Sr3CoCrO6 (R-3c)

The starting structure is that of Sr3InNiO6 (R-3c), with In replaced by Cr, and Ni replaced by Co.

Method
VASP relaxed the atoms and the lattice in PBE+U, with PBE PAW potentials (O, Cr_pv, Co, Sr_sv), a 520 eV cutoff, Gaussian smearing of 0.05 eV, U = 3.7 eV on Cr d, U = 3.32 eV on Co d and 4×4×4 k-points along the computed cell's own vectors. r2SCAN was run once at that geometry, with no U, from the same starting spins. Its potential for Cr has the 3p shell in the core. The spins are collinear and spin–orbit coupling is left out, so no moment has an orbital part. An atom's moment is the part within a sphere round it, so the atoms' moments needn't add up to the cell's. In a test, such moments on V to Ni lay typically 0.2 to 0.4 μB from measured ordered moments. In a test, a search of spin orders like the one below ended with antiparallel spins for three in four known antiferromagnets, and with parallel ones for seven in eight ferromagnets.

Computing times, on virtual CPUs of a shared server
Method | k-points | Work | Runs | Total CPU time
PBE+U (VASP) | 4×4×4 | 1 cell of 22 atoms, relaxed | 18 | 24 h
r2SCAN (VASP) | 4×4×4 | 1 cell of 22 atoms, fixed geometry | 1 | 48 min
A total includes any relaxation, mostly from another method's geometry, and further runs for band edges, spin states, other properties or references, whose cells and meshes can differ.

The PBE+U formation energy is against the pure elements, each relaxed by the same method but with no U on Cr or Co. It includes the fitted corrections of Wang et al. (2021) that the Materials Project uses: −0.687 eV for each O, −1.999 eV for each Cr and −1.638 eV for each Co. In a test on known compounds, such values lay typically 0.05 eV per atom from measured enthalpies, and over 0.18 in one case of ten. It doesn't show whether the crystal is stable against other compounds.

Structure
The crystal is trigonal, R-3c (No. 167, hexagonal axes), with a = 9.607 Å, c = 10.745 Å. These and the sites are of the conventional cell, and the computed one has 22 atoms.

Element | Site | Position | Spin moment in PBE+U (μB) | Spin moment in r2SCAN (μB)
O | 36f | 0.1683, 0.1424, 0.1158 | −0.01 | 0.00
Cr | 6a | 0, 0, 1/4 | 2.94 | 2.85
Co | 6b | 0, 0, 0 | 0.02 | 0.02
Sr | 18e | 0, 0.6305, 1/4 | 0.00 | 0.00

Results
Property | Method and value
Net spin moment of the 22-atom cell | PBE+U gives 6.00 μB, r2SCAN gives 5.99 μB
Formation energy | PBE+U gives −2.579 eV/atom
Volume | PBE+U gives 13.01 Å³ per atom

In PBE+U the state given has parallel spins, and a gap at the computed k-points. Its spins started with sizes of 4 μB on Cr and 0.6 μB on Co. The crystal was first relaxed from a start with parallel spins, and one other pattern of signs was then tried at that geometry. The first state is the one given. The other had antiparallel spins that cancel, and lay within 1 meV per atom of Cr of it, above or below. So small a difference leaves the true order open. The same was done from high starting moments on Co, which ended 59 meV per atom higher, with up to 3.0 μB on Co. The relaxation kept the symmetry of the atoms and their starting spins. Any distortions of under 0.02 Å were then averaged out.